Relaxed structures from a DFT study of interstitial Si in GeTe (R3m)

They can include metastable forms and reference structures, such as a clean host or a free molecule. Learned potentials proposed many of the starting structures, and made any amorphous part.

A periodic cell (Ge25SiTe25, atomic moments summing to 1.2 μB), relaxed in r2SCAN+rVV10:
51
Lattice="0 0 -10.8076 10.4285 6.0209 -3.6025 0 -12.0418 -3.6025" pbc="T T T"
Ge 8.33 -5.084 -14.612
Ge 6.242 -8.408 -14.391
Te 8.364 -2.397 -13.848
Te 0.101 -9.604 -13.007
Te 2.203 -5.955 -12.982
Te 8.37 4.732 -12.986
Te 4.23 -9.592 -12.876
Te 6.335 -5.958 -12.893
Te 4.27 -2.383 -12.886
Te 6.33 1.165 -12.89
Si 8.329 -2.413 -11.435
Ge 0.194 -7.102 -11.167
Ge 1.997 -10.785 -10.867
Ge 4.119 -7.271 -10.793
Ge 2.027 -3.633 -10.785
Ge 6.27 -3.581 -10.776
Ge 4.1 -0.005 -10.848
Ge 10.387 3.612 -10.815
Ge 10.326 -3.656 -10.715
Ge 8.257 -0.05 -10.741
Te 0.011 -11.963 -9.287
Te 2.07 -8.403 -9.297
Te 0.017 -4.854 -9.291
Te 2.096 -1.201 -9.317
Te 8.342 -4.872 -9.165
Te 6.211 -1.182 -9.17
Te 8.405 2.526 -9.203
Te 4.092 -4.865 -9.149
Ge 6.185 -6.055 -7.288
Ge 2.146 -5.986 -7.263
Ge 4.111 -2.446 -7.3
Ge 8.369 -2.389 -7.32
Ge 6.172 1.227 -7.275
Ge 8.31 4.758 -7.242
Te 6.231 -3.635 -5.819
Te 4.117 0.066 -5.786
Te 8.427 0.068 -5.798
Te 4.213 -7.222 -5.666
Te 2.115 -3.583 -5.673
Te 6.271 3.613 -5.714
Te 0.095 -7.178 -5.561
Ge 6.015 -1.081 -3.795
Ge 2.111 -8.391 -3.717
Ge 0.042 -4.808 -3.722
Ge 4.238 -4.779 -3.741
Ge 8.338 2.305 -3.655
Ge 10.391 5.944 -3.678
Ge 2.087 -1.219 -3.584
Ge 4.131 2.377 -3.621
Te 0.074 -2.387 -2.073
Te 2.221 1.193 -1.997

A periodic cell (Ge25SiTe25, charge -1, atomic moments summing to 0.6 μB), relaxed in r2SCAN+rVV10:
51
Lattice="0 0 -10.8076 10.4285 6.0209 -3.6025 0 -12.0418 -3.6025" pbc="T T T"
Te 10.355 -3.465 -16.536
Te 8.395 -7.093 -16.433
Ge 8.312 -4.832 -14.481
Ge 8.276 2.45 -14.262
Te 4.132 -9.645 -12.966
Te 6.303 -6.046 -12.951
Te 8.289 -2.353 -12.964
Te 2.278 -6.023 -12.944
Te 10.406 -5.993 -12.904
Te 6.262 1.124 -12.932
Te 4.034 -2.496 -12.728
Ge 1.936 -10.854 -10.874
Ge 6.122 -3.688 -10.881
Ge 10.348 -3.664 -10.864
Ge 2.138 -3.608 -10.928
Ge 4.075 -0.089 -10.89
Ge 8.396 0.018 -10.937
Ge 6.198 3.542 -10.858
Ge 4.194 -7.349 -10.837
Ge 10.385 3.515 -10.835
Ge 0.023 -7.297 -10.68
Te 8.317 -4.886 -9.387
Te 6.183 -1.264 -9.416
Te 4.139 -4.891 -9.29
Te 2.032 -1.211 -9.306
Te 10.381 -1.205 -9.266
Te 8.342 2.337 -9.256
Te 2.231 -8.478 -9.234
Te 0.017 -4.821 -9.083
Ge 4.137 -2.449 -7.447
Ge 8.182 -2.428 -7.38
Ge 6.211 -6.152 -7.279
Ge 2.001 -6.031 -7.25
Ge 6.082 1.014 -7.299
Ge 10.362 -5.968 -7.233
Ge 8.324 4.727 -7.243
Te 6.216 -3.748 -5.892
Si 7.193 -0.716 -5.898
Te 2.156 -3.596 -5.765
Te 4.001 -0.009 -5.845
Te 2.088 -10.797 -5.745
Te 4.214 -7.259 -5.699
Te 6.346 3.442 -5.708
Te 9.216 0.502 -5.279
Ge 0.263 -4.727 -3.853
Ge 6.16 -1.265 -3.738
Ge 4.147 2.383 -3.671
Ge 2.034 -8.422 -3.64
Ge 4.224 -4.86 -3.646
Ge 2.074 -1.177 -3.613
Te 0.089 -2.294 -2.136

A periodic cell (Ge25SiTe25, charge -2), relaxed in r2SCAN+rVV10:
51
Lattice="0 0 -10.8076 10.4285 6.0209 -3.6025 0 -12.0418 -3.6025" pbc="T T T"
Te 10.359 -3.5 -16.593
Te 8.396 -7.167 -16.437
Ge 10.365 -1.235 -14.499
Ge 8.355 -4.8 -14.397
Te 4.283 -9.549 -13.004
Te 2.121 -5.972 -12.935
Te 6.385 -5.972 -12.837
Te 8.529 -2.383 -12.784
Te 4.178 -2.44 -12.747
Te 6.383 1.293 -12.736
Ge 1.9 -10.667 -11.077
Ge 1.979 -3.606 -10.957
Ge 4.204 0.036 -10.997
Ge 8.353 0.099 -10.983
Ge 6.331 3.602 -10.978
Ge 4.195 -7.313 -10.885
Ge 6.195 -3.713 -10.95
Ge 10.363 -3.625 -10.937
Ge 8.281 -7.216 -10.835
Te 4.223 -4.914 -9.387
Te 2.073 -1.195 -9.422
Te 6.378 -1.13 -9.411
Te 8.501 2.515 -9.372
Te 2.203 -8.442 -9.284
Te 8.386 -4.786 -9.327
Te 0.069 -4.78 -9.231
Ge 6.415 1.313 -7.671
Ge 4.215 -2.639 -7.466
Ge 0.056 -2.357 -7.46
Ge 6.185 -6.028 -7.289
Ge 8.266 -2.321 -7.28
Ge 2.091 -5.996 -7.191
Ge 10.389 1.17 -7.235
Te 4.174 0.015 -6.673
Te 2.229 -3.505 -5.69
Te 6.292 -3.487 -5.677
Te 0.159 0.088 -5.694
Te 8.366 0.066 -5.687
Te 6.312 3.62 -5.691
Te 0.092 -7.122 -5.633
Te 4.274 -7.053 -5.575
Te 2.044 -10.793 -5.548
Te 10.379 3.593 -5.468
Si 4.139 0 -4.263
Ge 10.365 5.947 -3.757
Ge 1.955 -8.403 -3.744
Ge 4.114 -4.841 -3.735
Ge 2.079 -1.187 -3.699
Ge 8.435 2.475 -3.671
Ge 6.094 -1.238 -3.577
Ge 4.037 2.315 -3.585

A periodic cell (Ge25SiTe25, charge -2), relaxed in r2SCAN+rVV10:
51
Lattice="0 0 -10.8076 10.4285 6.0209 -3.6025 0 -12.0418 -3.6025" pbc="T T T"
Ge 2.18 -8.414 -14.451
Ge 8.395 -4.872 -14.517
Te 8.369 -2.375 -12.953
Te 6.223 -6.04 -12.931
Te 4.139 -2.35 -12.925
Te 6.289 1.231 -12.941
Te 2.077 -6.02 -12.821
Te 0.11 -9.574 -12.653
Te 8.199 4.731 -12.649
Ge 6.163 -3.526 -11.052
Ge 0.086 -7.267 -10.965
Ge 4.291 -7.237 -10.948
Ge 8.353 -0.093 -10.879
Ge 6.279 3.577 -10.921
Ge 2.125 -3.664 -10.803
Ge 4.23 -0.052 -10.805
Te 8.424 -4.817 -10.013
Te 2.208 -8.366 -9.336
Te 4.284 -4.768 -9.296
Te 6.32 -1.224 -9.304
Te 8.349 2.305 -9.341
Te 0.077 -4.788 -9.241
Te 2.094 -1.191 -9.243
Te 4.19 2.387 -9.18
Ge 0.208 -9.578 -7.563
Si 8.462 -5.248 -7.537
Ge 8.448 4.683 -7.501
Ge 0.028 -2.487 -7.329
Ge 2.196 1.241 -7.303
Ge 6.344 1.235 -7.293
Ge 6.217 -6.161 -7.23
Ge 2.04 -6.094 -7.176
Ge 4.122 -2.481 -7.229
Ge 10.378 1.093 -7.225
Ge 8.35 -2.862 -7.031
Te 2.206 -10.748 -5.835
Te 0.013 -7.252 -5.677
Te 2.101 -3.609 -5.709
Te 0.091 -0.002 -5.739
Te 4.262 0.082 -5.656
Te 6.388 3.689 -5.713
Te 8.41 0.097 -5.602
Te 6.133 -3.647 -5.516
Te 4.062 -7.294 -5.442
Ge 2.141 -1.136 -3.76
Ge 4.279 2.44 -3.783
Ge 4.149 -4.907 -3.674
Ge 6.209 -1.251 -3.669
Ge 8.376 2.329 -3.703
Te 0.07 -2.293 -2.131
Ge 0.357 0 -0.438

A periodic cell (Ge50SiTe50, charge +2), relaxed in r2SCAN+rVV10:
101
Lattice="10.4285 -6.0209 -7.205 0 12.0418 -7.205 10.4285 6.0209 7.205" pbc="T T T"
Ge 10.409 3.533 -10.784
Ge 8.341 7.224 -10.752
Ge 12.509 7.172 -10.813
Te 16.662 9.698 -9.505
Te 10.42 -1.14 -9.371
Te 14.589 6.091 -9.353
Te 4.166 9.705 -9.376
Te 8.331 2.445 -9.296
Te 12.538 2.457 -9.325
Te 6.233 6.087 -9.303
Te 10.433 6.077 -9.32
Te 12.509 9.706 -9.345
Te 8.334 9.768 -9.28
Si 19.107 10.863 -7.814
Ge 14.574 8.378 -7.252
Ge 4.229 11.997 -7.253
Ge 8.359 11.955 -7.254
Ge 10.411 1.122 -7.248
Ge 8.329 4.721 -7.194
Ge 12.52 4.755 -7.224
Ge 10.443 8.326 -7.232
Ge 6.247 8.36 -7.228
Ge 12.527 11.97 -7.239
Ge 16.701 11.955 -7.006
Te 10.427 -3.556 -5.775
Te 8.344 0.015 -5.77
Te 12.501 0.055 -5.763
Te 14.603 3.674 -5.754
Te 4.135 7.299 -5.774
Te 12.513 7.271 -5.758
Te 16.675 7.311 -5.761
Te 2.114 10.915 -5.759
Te 6.259 10.904 -5.77
Te 10.428 10.879 -5.784
Te 6.219 3.642 -5.718
Te 10.416 3.658 -5.748
Te 8.325 7.274 -5.742
Te 14.551 10.867 -5.677
Te 18.643 10.877 -5.224
Ge 14.56 -1.254 -3.703
Ge 8.379 2.35 -3.65
Ge 16.649 2.361 -3.703
Ge 8.355 9.517 -3.667
Ge 10.446 13.114 -3.696
Ge 6.239 13.209 -3.659
Ge 6.273 -1.239 -3.6
Ge 10.424 -1.208 -3.563
Ge 12.565 2.35 -3.608
Ge 4.225 2.372 -3.624
Ge 6.27 5.945 -3.643
Ge 10.439 5.939 -3.641
Ge 2.083 5.968 -3.634
Ge 14.607 5.979 -3.602
Ge 18.773 5.966 -3.645
Ge 12.54 9.55 -3.595
Ge 16.665 9.546 -3.551
Ge 4.177 9.581 -3.622
Ge 14.609 13.181 -3.617
Te 10.488 15.695 -2.409
Te 18.77 1.282 -2.292
Te 2.008 1.238 -2.158
Te 6.256 1.284 -2.156
Te 4.156 4.863 -2.166
Te 8.341 4.862 -2.177
Te 12.523 4.866 -2.154
Te 16.691 4.875 -2.169
Te 6.254 8.485 -2.172
Te 10.408 8.475 -2.159
Te 8.335 12.143 -2.157
Te 12.509 12.089 -2.158
Te 14.635 1.247 -2.149
Te 10.444 1.276 -2.137
Te 14.534 8.453 -2.041
Ge 0.34 0.179 -0.08
Ge 14.622 3.536 -0.063
Ge 18.772 3.522 -0.092
Ge 4.132 7.19 -0.052
Ge 8.348 7.19 -0.061
Ge 12.571 7.183 -0.06
Ge 10.44 10.762 -0.056
Ge 8.336 14.243 -0.072
Ge 12.52 14.402 -0.093
Ge 2.112 3.608 -0.036
Ge 6.254 3.579 -0.044
Ge 10.447 3.582 -0.031
Ge 16.713 7.136 -0.041
Ge 6.251 10.774 -0.044
Ge 14.582 10.769 -0.017
Te 4.172 2.484 1.434
Te 8.339 2.472 1.408
Te 12.529 2.47 1.42
Te 16.706 2.457 1.45
Te 6.249 6.11 1.424
Te 10.413 6.1 1.422
Te 14.613 6.06 1.434
Te 8.336 9.706 1.425
Te 10.424 13.324 1.415
Te 12.491 9.694 1.451
Ge 8.331 4.743 3.297
Ge 12.621 4.793 3.426
Ge 10.422 8.406 3.49

A periodic cell (Ge50SiTe50, charge +4), relaxed in r2SCAN+rVV10:
101
Lattice="10.4285 -6.0209 -7.205 0 12.0418 -7.205 10.4285 6.0209 7.205" pbc="T T T"
Ge 10.436 3.311 -11.059
Ge 8.185 7.109 -11.047
Ge 12.68 7.107 -11.049
Te 10.424 6.063 -9.588
Te 8.367 9.723 -9.466
Te 12.49 9.725 -9.475
Te 10.429 -1.146 -9.356
Te 8.362 2.462 -9.42
Te 12.496 2.46 -9.42
Te 6.226 6.083 -9.412
Te 14.628 6.082 -9.412
Te 4.15 9.71 -9.402
Te 16.709 9.708 -9.398
Si 10.431 8.452 -8.77
Ge 10.436 1.175 -7.299
Ge 8.363 4.758 -7.281
Ge 12.502 4.76 -7.28
Ge 6.234 8.432 -7.252
Ge 14.634 8.43 -7.25
Ge 10.429 8.485 -6.427
Te 10.428 -3.524 -5.781
Te 8.379 0.071 -5.788
Te 12.48 0.069 -5.792
Te 6.286 3.679 -5.779
Te 10.427 3.683 -5.792
Te 14.569 3.68 -5.778
Te 4.187 7.285 -5.769
Te 16.67 7.285 -5.766
Te 2.106 10.913 -5.77
Te 6.261 10.908 -5.761
Te 14.595 10.908 -5.762
Te 18.751 10.913 -5.767
Te 8.241 7.274 -5.619
Te 12.612 7.275 -5.615
Te 10.428 11.024 -5.644
Ge 5.968 -1.13 -3.861
Ge 14.895 -1.137 -3.852
Ge 10.429 -1.07 -3.816
Ge 8.342 2.367 -3.655
Ge 12.528 2.364 -3.657
Ge 4.183 9.58 -3.659
Ge 16.687 9.58 -3.656
Ge 6.288 13.196 -3.656
Ge 14.578 13.194 -3.659
Ge 4.161 2.387 -3.618
Ge 16.713 2.385 -3.618
Ge 2.093 5.938 -3.636
Ge 10.437 5.893 -3.595
Ge 18.775 5.938 -3.634
Ge 6.248 5.951 -3.573
Ge 14.62 5.95 -3.573
Ge 8.298 9.585 -3.537
Ge 12.572 9.585 -3.536
Ge 10.433 13.275 -3.489
Te 6.247 1.25 -2.188
Te 2.086 1.268 -2.151
Te 10.427 1.293 -2.192
Te 14.608 1.251 -2.186
Te 18.771 1.269 -2.148
Te 8.332 4.846 -2.13
Te 12.525 4.843 -2.131
Te 4.159 4.864 -2.141
Te 16.7 4.863 -2.143
Te 6.224 8.471 -2.115
Te 10.43 8.458 -2.11
Te 14.634 8.47 -2.111
Te 8.328 12.127 -2.104
Te 12.528 12.128 -2.101
Te 10.43 15.752 -2.099
Ge 16.674 -0.05 -0.06
Ge 4.198 -0.049 -0.064
Ge 2.086 3.57 -0.054
Ge 18.784 3.576 -0.05
Ge 10.431 10.673 -0.06
Ge 0.006 0.002 0.002
Ge 8.32 -0.02 -0.041
Ge 12.55 -0.02 -0.042
Ge 6.29 3.528 -0.048
Ge 14.577 3.527 -0.048
Ge 10.431 3.561 -0.031
Ge 4.165 7.204 -0.034
Ge 8.406 7.186 -0.029
Ge 12.454 7.19 -0.03
Ge 16.703 7.203 -0.032
Ge 6.253 10.771 -0.03
Ge 14.611 10.768 -0.031
Ge 8.334 14.36 -0.024
Ge 12.531 14.362 -0.024
Te 4.169 2.46 1.432
Te 8.352 2.454 1.444
Te 12.503 2.455 1.443
Te 16.688 2.461 1.435
Te 6.239 6.072 1.449
Te 14.619 6.071 1.449
Te 8.337 9.662 1.443
Te 12.514 9.662 1.441
Te 10.428 13.238 1.432
Te 10.426 6.073 1.453
Ge 8.39 4.792 3.596
Ge 12.478 4.79 3.595
Ge 10.435 8.381 3.59

A periodic cell (Ge50SiTe50, atomic moments summing to 1.2 μB), relaxed in r2SCAN+rVV10:
101
Lattice="10.4285 -6.0209 -7.205 0 12.0418 -7.205 10.4285 6.0209 7.205" pbc="T T T"
Ge 12.517 7.173 -10.785
Ge 10.496 3.488 -10.718
Ge 8.364 7.283 -10.616
Te 16.625 9.707 -9.484
Te 10.441 -1.135 -9.338
Te 14.613 6.08 -9.349
Te 4.191 9.709 -9.333
Te 12.513 9.708 -9.335
Te 8.353 2.417 -9.239
Te 12.626 2.424 -9.209
Te 6.216 6.084 -9.226
Te 10.491 6.087 -9.22
Te 8.356 9.856 -9.198
Ge 6.306 1.143 -7.218
Ge 10.417 1.145 -7.213
Ge 8.367 4.733 -7.194
Ge 12.539 4.758 -7.206
Ge 6.26 8.345 -7.202
Ge 10.469 8.333 -7.206
Ge 14.635 8.397 -7.249
Si 18.755 10.792 -7.199
Ge 4.139 11.964 -7.207
Ge 8.357 12.009 -7.191
Ge 12.565 11.976 -7.203
Te 10.39 -3.63 -5.76
Te 2 10.888 -5.766
Te 14.69 10.894 -5.752
Te 8.354 0.044 -5.724
Te 12.499 0.057 -5.728
Te 6.262 3.667 -5.723
Te 10.454 3.668 -5.715
Te 14.634 3.69 -5.717
Te 4.158 7.291 -5.736
Te 8.357 7.256 -5.744
Te 12.559 7.288 -5.739
Te 16.72 7.348 -5.749
Te 6.237 10.901 -5.74
Te 10.463 10.902 -5.739
Te 18.799 10.891 -4.773
Ge 14.543 -1.24 -3.712
Ge 16.673 2.38 -3.677
Ge 8.355 9.556 -3.651
Ge 10.472 13.142 -3.688
Ge 6.249 13.16 -3.679
Ge 6.301 -1.23 -3.568
Ge 10.423 -1.243 -3.585
Ge 8.355 2.35 -3.613
Ge 4.192 2.372 -3.639
Ge 12.522 2.369 -3.635
Ge 2.115 5.983 -3.574
Ge 6.266 5.963 -3.604
Ge 10.451 5.966 -3.602
Ge 14.607 5.983 -3.582
Ge 18.791 5.965 -3.6
Ge 4.184 9.566 -3.594
Ge 12.538 9.564 -3.588
Ge 14.636 13.192 -3.586
Ge 16.668 9.526 -3.513
Te 10.518 15.724 -2.28
Te 2.099 1.284 -2.169
Te 14.609 1.281 -2.17
Te 18.785 1.32 -2.224
Te 8.353 12.055 -2.225
Te 6.253 1.284 -2.13
Te 10.45 1.28 -2.135
Te 4.184 4.873 -2.122
Te 8.352 4.88 -2.129
Te 12.529 4.873 -2.122
Te 16.693 4.884 -2.139
Te 6.275 8.497 -2.143
Te 10.429 8.496 -2.141
Te 12.527 12.097 -2.149
Te 14.517 8.445 -2.008
Ge 16.599 -0.018 -0.226
Ge 8.36 14.291 -0.133
Ge 2.047 3.537 0.002
Ge 14.662 3.541 -0.001
Ge 18.792 3.531 -0.035
Ge 6.251 3.583 0.024
Ge 10.461 3.582 0.015
Ge 4.138 7.185 -0.016
Ge 8.364 7.173 0
Ge 12.584 7.19 -0.023
Ge 6.278 10.806 -0.012
Ge 10.451 10.806 -0.008
Ge 14.618 10.78 -0.006
Ge 12.523 14.417 -0.034
Te 16.743 2.395 1.447
Te 4.143 2.471 1.478
Te 8.353 2.522 1.49
Te 12.557 2.478 1.474
Te 6.267 6.101 1.483
Te 10.441 6.102 1.479
Te 14.636 6.077 1.47
Te 8.357 9.72 1.463
Te 12.508 9.711 1.485
Te 10.417 13.372 1.463
Ge 8.364 4.786 3.488
Ge 12.61 4.786 3.497
Ge 10.475 8.402 3.526
Ge 10.506 5.96 6.93

A periodic cell (Ge50SiTe50, charge -2), relaxed in r2SCAN+rVV10:
101
Lattice="10.4285 -6.0209 -7.205 0 12.0418 -7.205 10.4285 6.0209 7.205" pbc="T T T"
Ge 12.538 7.18 -10.756
Ge 10.551 3.481 -10.715
Ge 8.38 7.291 -10.512
Te 16.652 9.72 -9.475
Te 10.458 -1.126 -9.305
Te 14.644 6.089 -9.326
Te 4.218 9.723 -9.31
Te 12.525 9.725 -9.316
Te 8.389 2.412 -9.194
Te 6.195 6.073 -9.158
Te 8.376 9.926 -9.155
Te 12.668 2.425 -9.134
Te 10.562 6.084 -9.145
Ge 8.38 -2.479 -7.181
Ge 12.465 -2.493 -7.159
Ge 6.31 1.155 -7.199
Ge 10.452 1.157 -7.185
Ge 14.579 1.194 -7.208
Ge 8.379 4.726 -7.175
Ge 4.215 4.76 -7.199
Ge 12.542 4.756 -7.194
Ge 6.26 8.34 -7.177
Ge 10.497 8.325 -7.189
Ge 2.084 8.427 -7.203
Ge 14.663 8.414 -7.218
Ge 4.125 11.959 -7.176
Ge 8.382 12.014 -7.164
Ge 12.608 11.977 -7.168
Si 18.754 10.78 -7.007
Te 16.771 7.388 -5.765
Te 1.962 10.911 -5.772
Te 10.393 -3.625 -5.706
Te 8.374 0.069 -5.695
Te 12.532 0.072 -5.687
Te 6.269 3.673 -5.696
Te 10.475 3.677 -5.69
Te 14.658 3.707 -5.674
Te 8.371 7.239 -5.746
Te 4.161 7.303 -5.698
Te 12.582 7.297 -5.708
Te 6.243 10.896 -5.715
Te 10.503 10.899 -5.709
Te 14.748 10.909 -5.749
Te 18.856 10.945 -4.6
Ge 14.558 -1.214 -3.692
Ge 16.659 2.382 -3.677
Ge 6.272 13.134 -3.672
Ge 10.479 13.104 -3.689
Ge 10.431 -1.237 -3.577
Ge 4.192 2.381 -3.635
Ge 8.377 2.363 -3.576
Ge 12.551 2.38 -3.642
Ge 2.12 5.999 -3.551
Ge 6.264 5.987 -3.581
Ge 10.48 5.992 -3.569
Ge 14.642 6.011 -3.554
Ge 18.811 5.979 -3.56
Ge 4.2 9.564 -3.565
Ge 8.37 9.577 -3.642
Ge 12.558 9.568 -3.556
Ge 14.653 13.191 -3.557
Ge 6.326 -1.219 -3.548
Ge 16.707 9.545 -3.503
Te 10.525 15.732 -2.277
Te 14.609 1.303 -2.158
Te 18.807 1.347 -2.2
Te 8.368 11.986 -2.239
Te 2.124 1.303 -2.147
Te 6.267 1.309 -2.105
Te 10.473 1.308 -2.11
Te 4.182 4.887 -2.104
Te 8.368 4.908 -2.096
Te 12.562 4.899 -2.102
Te 16.713 4.896 -2.106
Te 6.292 8.5 -2.125
Te 10.445 8.509 -2.114
Te 12.535 12.108 -2.127
Te 14.535 8.463 -1.953
Ge 16.695 -0.066 -0.309
Ge 8.362 14.41 -0.237
Ge 14.715 3.538 0.049
Ge 6.266 3.59 0.043
Ge 10.488 3.6 0.031
Ge 8.39 7.182 0.044
Ge 12.615 7.221 -0.021
Ge 6.302 10.846 0.028
Ge 10.466 10.85 0.027
Te 10.389 13.421 1.446
Te 16.78 2.384 1.501
Te 4.154 2.483 1.508
Te 12.586 2.494 1.504
Te 8.375 2.557 1.514
Te 6.284 6.112 1.522
Te 10.474 6.123 1.514
Te 14.644 6.093 1.51
Te 12.525 9.731 1.527
Te 8.379 9.751 1.494
Ge 8.377 4.819 3.486
Ge 12.629 4.808 3.523
Ge 10.511 8.409 3.534
Ge 10.404 5.899 6.821

A periodic cell (Ge50SiTe50, charge -1, atomic moments summing to 0.6 μB), relaxed in r2SCAN+rVV10:
101
Lattice="10.4285 -6.0209 -7.205 0 12.0418 -7.205 10.4285 6.0209 7.205" pbc="T T T"
Ge 12.524 7.187 -10.784
Ge 10.512 3.51 -10.732
Ge 8.377 7.31 -10.588
Te 16.628 9.745 -9.505
Te 14.632 6.095 -9.355
Te 10.453 -1.127 -9.336
Te 4.211 9.719 -9.344
Te 12.527 9.721 -9.348
Te 8.376 2.427 -9.213
Te 12.648 2.434 -9.168
Te 6.221 6.105 -9.192
Te 10.52 6.106 -9.189
Te 8.373 9.878 -9.19
Ge 8.375 -2.475 -7.196
Ge 12.449 -2.49 -7.192
Ge 6.306 1.157 -7.226
Ge 10.442 1.156 -7.219
Ge 8.375 4.722 -7.201
Ge 12.538 4.759 -7.212
Ge 6.265 8.35 -7.2
Ge 10.483 8.334 -7.21
Ge 14.638 8.411 -7.241
Ge 4.119 11.971 -7.213
Ge 8.375 12.031 -7.185
Ge 12.613 11.982 -7.208
Si 18.77 10.716 -7.113
Te 8.372 7.261 -5.754
Te 1.969 10.909 -5.802
Te 14.744 10.908 -5.786
Te 10.39 -3.618 -5.727
Te 8.367 0.075 -5.721
Te 12.519 0.074 -5.721
Te 6.269 3.683 -5.715
Te 10.47 3.684 -5.709
Te 14.643 3.704 -5.707
Te 4.17 7.31 -5.724
Te 12.57 7.302 -5.733
Te 16.728 7.364 -5.738
Te 6.242 10.927 -5.733
Te 10.491 10.92 -5.733
Te 18.826 10.93 -4.703
Ge 14.544 -1.209 -3.739
Ge 4.21 2.366 -3.66
Ge 12.528 2.366 -3.657
Ge 16.666 2.374 -3.699
Ge 8.37 9.551 -3.665
Ge 6.26 13.136 -3.706
Ge 10.482 13.117 -3.724
Ge 6.319 -1.25 -3.599
Ge 10.427 -1.269 -3.618
Ge 8.372 2.352 -3.606
Ge 2.119 5.993 -3.57
Ge 6.276 5.972 -3.597
Ge 10.47 5.976 -3.597
Ge 14.632 5.999 -3.575
Ge 18.8 5.972 -3.589
Ge 4.188 9.564 -3.585
Ge 12.564 9.565 -3.576
Ge 14.652 13.198 -3.594
Ge 16.7 9.56 -3.524
Te 8.366 12.045 -2.253
Te 10.536 15.755 -2.314
Te 2.124 1.298 -2.182
Te 14.606 1.298 -2.184
Te 18.796 1.346 -2.228
Te 12.537 12.109 -2.162
Te 6.271 1.294 -2.136
Te 10.463 1.293 -2.138
Te 4.195 4.886 -2.125
Te 8.367 4.899 -2.122
Te 12.547 4.891 -2.124
Te 16.705 4.896 -2.129
Te 6.292 8.51 -2.139
Te 10.444 8.512 -2.138
Te 14.534 8.464 -1.974
Ge 16.688 -0.127 -0.37
Ge 8.367 14.277 -0.115
Ge 14.716 3.536 0.002
Ge 6.262 3.585 0.003
Ge 10.487 3.583 -0.005
Ge 4.139 7.2 -0.039
Ge 8.38 7.174 0.004
Ge 12.618 7.202 -0.049
Ge 6.279 10.812 -0.004
Ge 10.465 10.809 -0.002
Ge 14.635 10.778 -0.015
Ge 12.533 14.441 -0.022
Te 16.769 2.401 1.463
Te 4.147 2.487 1.465
Te 8.371 2.546 1.481
Te 12.586 2.49 1.464
Te 6.281 6.108 1.481
Te 10.466 6.111 1.478
Te 14.649 6.09 1.478
Te 8.368 9.735 1.464
Te 12.519 9.724 1.496
Te 10.431 13.389 1.478
Ge 8.369 4.833 3.457
Ge 12.636 4.809 3.472
Ge 10.503 8.403 3.501
Ge 10.438 5.855 6.794

A periodic cell (Ge50SiTe50, charge +1, atomic moments summing to 0.6 μB), relaxed in r2SCAN+rVV10:
101
Lattice="10.4285 -6.0209 -7.205 0 12.0418 -7.205 10.4285 6.0209 7.205" pbc="T T T"
Ge 12.499 7.167 -10.816
Ge 10.461 3.504 -10.74
Ge 8.347 7.274 -10.68
Te 16.597 9.726 -9.511
Te 10.424 -1.14 -9.355
Te 14.591 6.077 -9.362
Te 4.172 9.689 -9.361
Te 12.5 9.693 -9.369
Te 8.336 2.428 -9.257
Te 6.225 6.088 -9.259
Te 10.451 6.089 -9.261
Te 12.596 2.427 -9.227
Te 8.335 9.799 -9.232
Si 18.744 10.748 -7.352
Ge 14.597 8.395 -7.279
Ge 10.4 1.13 -7.24
Ge 8.344 4.707 -7.201
Ge 12.525 4.758 -7.213
Ge 6.245 8.356 -7.212
Ge 10.447 8.35 -7.22
Ge 4.142 11.967 -7.233
Ge 8.341 12.013 -7.206
Ge 12.536 11.974 -7.226
Te 10.381 -3.636 -5.782
Te 12.476 0.04 -5.753
Te 4.146 7.292 -5.752
Te 12.535 7.296 -5.755
Te 16.675 7.315 -5.751
Te 2.013 10.874 -5.783
Te 14.655 10.886 -5.781
Te 8.338 0.031 -5.749
Te 6.243 3.654 -5.726
Te 10.435 3.659 -5.728
Te 14.606 3.678 -5.732
Te 8.338 7.28 -5.738
Te 6.233 10.918 -5.745
Te 10.435 10.919 -5.746
Te 18.776 10.844 -4.908
Ge 14.519 -1.239 -3.754
Ge 16.659 2.372 -3.698
Ge 8.342 9.509 -3.678
Ge 6.224 13.184 -3.676
Ge 10.462 13.172 -3.676
Ge 6.279 -1.256 -3.6
Ge 10.405 -1.265 -3.609
Ge 8.341 2.334 -3.628
Ge 4.184 2.35 -3.64
Ge 12.493 2.356 -3.645
Ge 6.252 5.937 -3.622
Ge 10.434 5.941 -3.622
Ge 2.094 5.975 -3.589
Ge 14.592 5.97 -3.588
Ge 18.771 5.961 -3.619
Ge 4.161 9.558 -3.602
Ge 12.526 9.562 -3.596
Ge 14.623 13.182 -3.607
Ge 16.662 9.54 -3.533
Te 18.762 1.307 -2.253
Te 10.511 15.746 -2.305
Te 2.068 1.262 -2.184
Te 14.599 1.258 -2.189
Te 16.678 4.88 -2.153
Te 6.262 8.484 -2.16
Te 10.411 8.482 -2.158
Te 8.332 12.138 -2.165
Te 12.513 12.097 -2.157
Te 6.242 1.262 -2.143
Te 10.43 1.261 -2.147
Te 4.166 4.859 -2.138
Te 8.336 4.861 -2.15
Te 12.508 4.861 -2.141
Te 14.507 8.445 -2.022
Ge 16.553 -0.036 -0.238
Ge 18.774 3.517 -0.052
Ge 8.338 14.194 -0.059
Ge 12.525 14.406 -0.062
Ge 2.03 3.53 -0.026
Ge 14.649 3.541 -0.022
Ge 6.237 3.571 -0.005
Ge 10.447 3.571 -0.007
Ge 16.717 7.149 -0.032
Ge 4.111 7.176 -0.036
Ge 8.343 7.162 -0.017
Ge 12.577 7.181 -0.037
Ge 6.245 10.767 -0.035
Ge 10.436 10.765 -0.035
Ge 14.597 10.775 -0.01
Te 16.719 2.39 1.425
Te 4.129 2.464 1.441
Te 12.539 2.467 1.449
Te 8.336 9.702 1.44
Te 8.335 2.506 1.462
Te 6.247 6.089 1.458
Te 10.423 6.09 1.457
Te 14.625 6.068 1.451
Te 12.496 9.699 1.473
Te 10.422 13.335 1.456
Ge 8.35 4.796 3.446
Ge 12.599 4.783 3.46
Ge 10.45 8.392 3.508
Ge 10.537 5.946 6.946
